Crystal record: Sc5Pt4Sn (P4/mmm)

The starting structure is a calculated one from the Alexandria database (agm006032764).

How was it computed?
Our DFT code relaxed the cell in r2SCAN, with our DFT code's soft PAW datasets, plane waves to 500 eV, Gaussian smearing of 0.1 eV. That geometry also served for the hybrid HSE06 (our DFT code). A copy was also relaxed with PBEsol (our DFT code) and the machine-learned potential PET-OMat-S.

Computing times, on virtual CPUs of a shared AMD EPYC server
Method | k-points | One run
r2SCAN (our DFT code) | 10×10×2 | 67 s on 1 CPU
r2SCAN (VASP) | 10×10×2 | not given
PBEsol (our DFT code) | 10×10×2 | 39 s on 1 CPU
MGGAC (VASP) | 10×10×2 | not given
r2SCAN+rVV10+SOC (our DFT code) | 10×10×2 | 76 s on 2 CPUs
HSE06 (our DFT code) | 10×10×2 | 43 s on 8 CPUs
PET-OMat-S | n/a | under 1 s on 1 CPU
One run is the wall time to compute the 10-atom cell from scratch, at fixed geometry with those k-points, plus any analysis of its bands, orbitals and charges, which differs between methods.

HSE06 tends to make a metal's bands too wide and its moments too large, so a GGA is often nearer to measurement. The density of states is a broadened average over interpolated bands, and can be 20% or more from the value at the Fermi level itself.

Where are the atoms?
{"space_group": "P4/mmm (No. 123)", "abc_angstrom": [3.263, 3.263, 17.641], "angles": [90, 90, 90], "sites": [["Sc", "1a", 0, 0, 0], ["Sc", "2g", 0, 0, 0.1882], ["Sc", "2g", 0, 0, 0.3753], ["Sn", "1d", 0.5, 0.5, 0.5], ["Pt", "2h", 0.5, 0.5, 0.0932], ["Pt", "2h", 0.5, 0.5, 0.2815]]}

What is known of its stability?
At 0 K, PBEsol finds no imaginary vibration at the zone centre, though PET-OMat-S finds a vibration that is very soft or unstable.

What does the calculation predict?
Method | Formation energy (eV/atom) | Volume per atom (Å³) | Bulk modulus (GPa) | Density of states at E_F (states/eV per atom)
r2SCAN | −1.169 | 18.79 | n/a | 0.56
HSE06 | n/a | n/a | n/a | 0.41
PBEsol | −1.087 | 18.29 | 121 | 0.64
PET-OMat-S | −1.085 | 19.13 | 106 | n/a

It has no band gap in r2SCAN. It has none in HSE06 either.